Crystal record: TaVMo (P3m1)

TaVMo was modelled from TaWMo (P3m1; itself made from Mo by substitution) by replacing W by V.

Structure relaxed by PBE in the program GPAW. Relaxed separately: the machine-learned potential MACE-MPA-0 and r2SCAN+rVV10 (VASP).

Computing times, on virtual CPUs of a shared server
Method | k-points | One run
PBE (GPAW) | 9×9×12 | 64 s on 2 CPUs
r2SCAN+rVV10 (VASP) | 9×9×12 | not given
MACE-MPA-0 | n/a | under 1 s on 1 CPU
One run is the wall time to compute the 3-atom cell from scratch, at fixed geometry with those k-points, plus any analysis of its bands, orbitals and charges, which differs between methods.

The density of states is a broadened average over interpolated bands, and can be 20% or more from the value at the Fermi level itself. The Fermi velocity is from interpolated bands, which at times puts it 10 to 20% too low.

The crystal is trigonal (P3m1). Its primitive cell in POSCAR format:
TaVMo
1.0
-4.4152 0 0
2.2076 3.8237 0
0 0 -2.8208
Mo Ta V
1 1 1
Direct
0 0 0.0087
0.3333 0.6667 0.6823
0.6667 0.3333 0.309

At 0 K, local-orbital optB88-vdW in the program CP2K finds no imaginary vibration at the zone centre.

Property | PBE | MACE-MPA-0 | r2SCAN+rVV10
Formation energy (eV/atom) | −0.055 | −0.054 | −0.062
Volume per atom (Å³) | 15.87 | 15.86 | 15.62
Bulk modulus (GPa) | n/a | 242 | n/a
Density of states at E_F (states/eV per atom) | 1.10 | n/a | 0.98
Shear modulus (GPa) | n/a | 62 | n/a
Debye temperature from elasticity (K) | n/a | 310 | n/a
Highest phonon at Γ (cm⁻¹) | n/a | 229 | n/a
Mean Fermi velocity (10⁵ m/s) | 3.7 | n/a | 4.1

It has no band gap in PBE, and the states at the Fermi level are mainly V d and Ta d.